Relaxed structures: Ag2CO3

In Ag2CO3, one Ag atom in 12 was replaced by Ni, In or Bi. All runs used one cell of 36 atoms, in which the atoms and the lattice relaxed.

Ni substituting for Ag in Ag2CO3 (P21/m), 1 in 12, spin-polarized, relaxed in PBEsol:
36
Lattice="-3.5439 0.0113 5.0992 5.8739 -0.0329 4.584 -0.0433 9.5366 -0.0096" pbc="T T T"
Ni 0.531 5.374 0.906
Ag 0.737 8.937 0.965
C 0.418 2.527 1.347
O 0.699 3.706 1.802
O 0.704 1.478 2.006
O 1.809 6.027 2.605
O 2.05 8.252 2.699
O -1.093 8.319 2.933
O -1.19 6.093 2.969
C 2.19 7.086 3.236
C -0.852 7.193 3.522
Ag 2.119 0.586 3.813
Ag 1.887 4.103 3.799
Ag -1.087 0.71 3.968
Ag -1.329 4.189 4.127
O 2.735 7.001 4.41
O -0.246 7.188 4.675
O 5.692 2.389 4.774
O 2.59 2.35 4.938
O -3.396 7.004 5.044
O -0.497 2.397 5.164
Ag 3.48 5.34 5.638
Ag 3.41 8.691 5.679
Ag 0.339 8.906 5.836
Ag 0.282 5.44 5.871
C 3.145 2.309 6.118
C 0.052 2.382 6.338
O 3.391 1.177 6.676
O 3.433 3.408 6.717
O 0.327 1.263 6.919
O 0.313 3.492 6.933
O 1.594 5.988 7.801
O 1.709 8.187 7.89
C 1.924 7.054 8.446
Ag 1.656 0.607 8.794
Ag 1.637 4.117 8.768

In substituting for Ag in Ag2CO3 (P21/m), 1 in 12, relaxed in PBEsol:
36
Lattice="-3.4979 -0.0844 4.9791 6.0567 -0.1052 4.6652 -0.0299 9.6919 -0.1785" pbc="T T T"
O -0.234 2.442 0.351
Ag 0.665 9.152 0.688
In 0.818 5.468 0.935
C 0.365 2.406 1.493
O 0.821 1.301 1.976
O 0.503 3.503 2.171
O -0.726 6.16 2.457
O 2.114 8.184 2.63
O 2.153 5.955 2.723
O -1.079 8.354 2.728
C -0.643 7.238 3.188
C 2.405 7.113 3.27
Ag 2.203 3.954 3.741
Ag 2.151 0.467 3.809
Ag -1.402 4.104 3.918
Ag -0.971 0.562 3.957
O 2.955 7.143 4.437
O -0.133 7.157 4.372
O 2.8 2.233 4.926
O -0.331 2.302 5.024
Ag 3.619 8.94 5.535
Ag 0.401 5.322 5.592
Ag 3.434 5.402 5.682
Ag 0.388 8.861 5.665
C 3.315 2.286 6.116
C 0.178 2.282 6.211
O 3.514 3.437 6.667
O 0.418 1.171 6.819
O 3.606 1.209 6.752
O 0.442 3.409 6.797
O 1.801 6.09 7.515
O 1.82 8.323 7.491
C 2.056 7.211 8.1
Ag 1.794 0.613 8.662
Ag 1.742 4.08 8.682
O 2.556 7.209 9.303

Bi substituting for Ag in Ag2CO3 (P21/m), 1 in 12, relaxed in PBEsol:
36
Lattice="-4.0162 0.1095 5.6353 5.839 -0.146 4.4789 -0.2339 9.6093 0.0057" pbc="T T T"
Bi 0.643 5.182 0.687
Ag 0.632 9.042 0.82
C 0.523 2.363 1.46
O 0.617 1.205 1.987
O 0.641 3.424 2.195
O 1.369 5.943 2.935
O 1.507 8.185 2.923
O -1.688 8.36 3.244
O -1.685 6.14 3.36
Ag 4.389 4.053 3.54
C 1.689 7.073 3.518
C -1.395 7.283 3.872
Ag 1.617 0.517 4.024
Ag -1.397 0.685 4.242
Ag -1.41 4.152 4.263
Ag 1.686 4.18 4.27
O 2.177 6.986 4.715
O -0.799 7.319 5.026
O 2.235 2.278 5.171
O -3.799 7.453 5.266
O -0.742 2.398 5.372
Ag 3.76 5.374 5.74
O -3.695 2.658 5.828
Ag 2.733 8.703 5.887
Ag -0.036 5.591 6.16
Ag -0.289 9.014 6.244
C 2.838 2.227 6.335
C -0.29 2.43 6.59
O 3.166 1.064 6.808
O 3.073 3.3 6.971
O -0.068 3.577 7.131
O -0.076 1.349 7.245
O 1.13 6.24 8.031
O 0.908 8.47 8.19
C 1.339 7.342 8.631
Ag 1.461 0.901 8.998
